Relaxed structures: ScSeF

Biaxial strain was applied to ScSeF in the (001) plane. Positive strain is tensile. Indices refer to the conventional cell of the ordered crystal (C2/m). The atoms and the rest of the lattice relaxed, so that the only stress is the imposed one.

ScSeF (C2/m), relaxed in HSE06+D3 (VASP):
{"group": "C2/m", "cell": {"a": 9.401, "b": 3.738, "c": 6.385, "beta": 107.12}, "sites": [["F", "4i", 0.1677, 0, 0.9002], ["Sc", "4i", 0.2072, 0.5, 0.7514], ["Se", "4i", 0.1002, 0.5, 0.318]]}

ScSeF (C2/m), relaxed in vdW-DF (SIESTA):
{"group": "C2/m", "cell": {"a": 9.821, "b": 3.811, "c": 6.491, "beta": 107.99}, "sites": [["F", "4i", 0.1693, 0, 0.8922], ["Sc", "4i", 0.2111, 0.5, 0.7473], ["Se", "4i", 0.0988, 0.5, 0.3151]]}

ScSeF (C2/m), +0.75% biaxial strain in the (001) plane, relaxed in HSE06+D3 (VASP):
{"group": "C2/m", "cell": {"a": 9.47, "b": 3.766, "c": 6.363, "beta": 107.81}, "sites": [["F", "4i", 0.1694, 0, 0.8971], ["Sc", "4i", 0.2086, 0.5, 0.7506], ["Se", "4i", 0.0989, 0.5, 0.3155]]}

ScSeF (C2/m), +0.75% biaxial strain in the (001) plane, relaxed in rVV10 (our DFT code):
{"group": "C2/m", "cell": {"a": 9.667, "b": 3.799, "c": 6.392, "beta": 108.6}, "sites": [["F", "4i", 0.1697, 0, 0.8921], ["Sc", "4i", 0.2096, 0.5, 0.7492], ["Se", "4i", 0.0966, 0.5, 0.3106]]}

ScSeF (C2/m), +0.75% biaxial strain in the (001) plane, relaxed in r2SCAN+D3(BJ) (our DFT code):
{"group": "C2/m", "cell": {"a": 9.516, "b": 3.751, "c": 6.314, "beta": 108.06}, "sites": [["F", "4i", 0.1686, 0, 0.8959], ["Sc", "4i", 0.2072, 0.5, 0.7498], ["Se", "4i", 0.0982, 0.5, 0.3114]]}

ScSeF (C2/m), +1.5% biaxial strain in the (001) plane, relaxed in HSE06+D3 (VASP):
{"group": "C2/m", "cell": {"a": 9.54, "b": 3.794, "c": 6.344, "beta": 108.47}, "sites": [["F", "4i", 0.1711, 0, 0.8941], ["Sc", "4i", 0.2101, 0.5, 0.7499], ["Se", "4i", 0.0977, 0.5, 0.3133]]}

ScSeF (C2/m), +1.5% biaxial strain in the (001) plane, relaxed in rVV10 (our DFT code):
{"group": "C2/m", "cell": {"a": 9.739, "b": 3.827, "c": 6.375, "beta": 109.26}, "sites": [["F", "4i", 0.1714, 0, 0.889], ["Sc", "4i", 0.2111, 0.5, 0.7487], ["Se", "4i", 0.0954, 0.5, 0.3087]]}

ScSeF (C2/m), +1.5% biaxial strain in the (001) plane, relaxed in r2SCAN+D3(BJ) (our DFT code):
{"group": "C2/m", "cell": {"a": 9.586, "b": 3.778, "c": 6.297, "beta": 108.67}, "sites": [["F", "4i", 0.1701, 0, 0.8929], ["Sc", "4i", 0.2087, 0.5, 0.7493], ["Se", "4i", 0.0971, 0.5, 0.3096]]}

ScSeF (C2/m), +2.25% biaxial strain in the (001) plane, relaxed in HSE06+D3 (VASP):
{"group": "C2/m", "cell": {"a": 9.611, "b": 3.822, "c": 6.326, "beta": 109.08}, "sites": [["F", "4i", 0.1726, 0, 0.8914], ["Sc", "4i", 0.2116, 0.5, 0.7495], ["Se", "4i", 0.0967, 0.5, 0.3114]]}

ScSeF (C2/m), +2.25% biaxial strain in the (001) plane, relaxed in rVV10 (our DFT code):
{"group": "C2/m", "cell": {"a": 9.811, "b": 3.855, "c": 6.36, "beta": 109.87}, "sites": [["F", "4i", 0.1729, 0, 0.8862], ["Sc", "4i", 0.2126, 0.5, 0.7484], ["Se", "4i", 0.0944, 0.5, 0.3072]]}

ScSeF (C2/m), +2.25% biaxial strain in the (001) plane, relaxed in r2SCAN+D3(BJ) (our DFT code):
{"group": "C2/m", "cell": {"a": 9.657, "b": 3.806, "c": 6.283, "beta": 109.26}, "sites": [["F", "4i", 0.1717, 0, 0.8902], ["Sc", "4i", 0.2103, 0.5, 0.7489], ["Se", "4i", 0.0961, 0.5, 0.308]]}

ScSeF (C2/m), +2.25% biaxial strain in the (001) plane, relaxed in vdW-DF (SIESTA):
{"group": "C2/m", "cell": {"a": 10.041, "b": 3.898, "c": 6.434, "beta": 109.61}, "sites": [["F", "4i", 0.1733, 0, 0.8852], ["Sc", "4i", 0.217, 0.5, 0.747], ["Se", "4i", 0.0967, 0.5, 0.3108]]}

ScSeF (C2/m), +2.25% biaxial strain in the (001) plane, other dimensions held, relaxed in HSE06+D3 (VASP):
{"group": "C2/m", "cell": {"a": 9.611, "b": 3.822, "c": 6.398, "beta": 107.48}, "sites": [["F", "4i", 0.1716, 0, 0.8975], ["Sc", "4i", 0.2101, 0.5, 0.7514], ["Se", "4i", 0.1001, 0.5, 0.3177]]}

ScSeF (C2/m), +2.25% biaxial strain in the (001) plane, other dimensions held, relaxed in rVV10 (our DFT code):
{"group": "C2/m", "cell": {"a": 9.811, "b": 3.855, "c": 6.425, "beta": 108.28}, "sites": [["F", "4i", 0.1718, 0, 0.8922], ["Sc", "4i", 0.2106, 0.5, 0.7503], ["Se", "4i", 0.0977, 0.5, 0.3132]]}

ScSeF (C2/m), +2.25% biaxial strain in the (001) plane, other dimensions held, relaxed in r2SCAN+D3(BJ) (our DFT code):
{"group": "C2/m", "cell": {"a": 9.657, "b": 3.806, "c": 6.347, "beta": 107.78}, "sites": [["F", "4i", 0.1707, 0, 0.8958], ["Sc", "4i", 0.2084, 0.5, 0.7507], ["Se", "4i", 0.0992, 0.5, 0.3137]]}
